Computed properties of InVTe4 (P2/m)

This crystal was built from InVS4 (P2/m; itself made from CrS2 by substitution) by replacing S by Te.

Structure relaxed by PBE+D3(BJ) in the program GPAW. Also run on that structure: r2SCAN+rVV10 (VASP) and LDA (VASP).

Computing times, on virtual CPUs of a shared server
Method | k-points | One run
PBE+D3(BJ) (GPAW) | 7×10×5 | 3.2 min on 8 CPUs
LDA (VASP) | 7×10×5 | not given
r2SCAN+rVV10 (VASP) | 7×10×5 | not given
One run is the wall time to compute the 6-atom cell from scratch, at fixed geometry with those k-points, plus any analysis of its bands, orbitals and charges, which differs between methods.

The density of states is a broadened average over interpolated bands, and can be 20% or more from the value at the Fermi level itself. The spins were started parallel, and another order may lie lower.

data_InVTe4
_symmetry_space_group_name_H-M 'P2/m'
_symmetry_Int_Tables_number 10
_cell_length_a 6.011
_cell_length_b 3.653
_cell_length_c 7.41
_cell_angle_alpha 90
_cell_angle_beta 96.57
_cell_angle_gamma 90
loop_
_atom_site_label
_atom_site_fract_x
_atom_site_fract_y
_atom_site_fract_z
Te1 0.7362 0.5 0.1382
Te2 0.2839 0 0.3023
V1 0 0 0
In1 0 0.5 0.5

Property | Method and value
Formation energy (eV/atom) | PBE+D3(BJ) gives −0.170
Spin moment per atom (μB) | PBE+D3(BJ) gives 0.15, r2SCAN+rVV10 gives 0.23, LDA gives 0.00
Volume per atom (Å³) | PBE+D3(BJ) gives 26.94
Density of states at E_F (states/eV per atom) | PBE+D3(BJ) gives 0.75, r2SCAN+rVV10 gives 0.64, LDA gives 0.78

It has no band gap in PBE+D3(BJ), and the states at the Fermi level are mainly V d and Te p. Local-orbital LDA in the program CP2K has no result, as it failed a test of convergence.